Dy4VGe3 (I4/mcm)

The starting structure is that of Zr4NbGa3 (I4/mcm), with Zr replaced by Dy, Nb replaced by V, and Ga replaced by Ge.

Method
VASP relaxed the atoms and the lattice in PBE, with PBE PAW potentials (V_pv, Ge_d, Dy_3), a 520 eV cutoff, Gaussian smearing of 0.1 eV and 5×5×5 k-points along the computed cell's own vectors. The spins are collinear and spin–orbit coupling is left out, so no moment has an orbital part. An atom's moment is the part within a sphere round it, so the atoms' moments needn't add up to the cell's. In a test, such moments on V to Ni lay typically 0.2 to 0.4 μB from measured ordered moments. In a test, a search of spin orders like the one below ended with antiparallel spins for three in four known antiferromagnets, and with parallel ones for seven in eight ferromagnets.

Computing times, on virtual CPUs of a shared server
Method | k-points | Work | Runs | Total CPU time
PBE (VASP) | 5×5×5 | 1 cell of 16 atoms, relaxed | 6 | 3.9 h
A total includes any relaxation, mostly from another method's geometry, and further runs for band edges, spin states, other properties or references, whose cells and meshes can differ.

The 4f electrons of Dy are frozen in the core, as in Dy³⁺, so no computed moment includes theirs. By Hund's rules the free ion has 10 μB, from spin and orbit together, and a crystal's field can lower that. The PBE formation energy is against the pure elements, each relaxed by the same method, and has no fitted corrections. In a test on known compounds, such values lay typically 0.05 eV per atom from measured enthalpies, and over 0.18 in one case of ten. It doesn't show whether the crystal is stable against other compounds.

Structure
The crystal is tetragonal (I4/mcm). Its 16-atom cell in POSCAR format:
Dy4VGe3
1.0
-5.5919 5.5919 2.7838
5.5919 -5.5919 2.7838
5.5919 5.5919 -2.7838
V Ge Dy
2 6 8
Direct
0.75 0.25 0.5
0.25 0.75 0.5
0.148 0.648 0.796
0.852 0.352 0.204
0.648 0.852 0.5
0.352 0.148 0.5
0.75 0.75 0
0.25 0.25 0
0.0848 0.2221 0.3069
0.9152 0.7779 0.6931
0.5848 0.2779 0.8627
0.4152 0.7221 0.1373
0.7779 0.0848 0.8627
0.2221 0.9152 0.1373
0.7221 0.5848 0.3069
0.2779 0.4152 0.6931

Spin moments in μB, without the 4f electrons of Dy, in the same order of atoms:
PBE: 1.80 −1.80 0.00 0.00 0.00 0.00 0.00 0.00 0.00 0.00 0.00 0.00 0.00 0.00 0.00 0.00

Results
Property | Method and value
Net spin moment of the 16-atom cell, without the 4f electrons of Dy | PBE gives 0.00 μB
Formation energy | PBE gives −0.647 eV/atom
Volume | PBE gives 21.76 Å³ per atom

In PBE the state given has antiparallel spins that cancel, and no gap or one of under 0.1 eV. Its spins started with sizes of 2.5 μB on V. The crystal was first relaxed from a start with parallel spins, and one other pattern of signs was then tried at that geometry. That lay 101 meV per atom of V below the first state, so it was relaxed in its turn and is the one given. The first had parallel spins, with a net moment of 3.58 μB for this cell. An order that wasn't tried may lie lower. The relaxation kept the symmetry of the atoms and their starting spins. Any distortions of under 0.02 Å were then averaged out.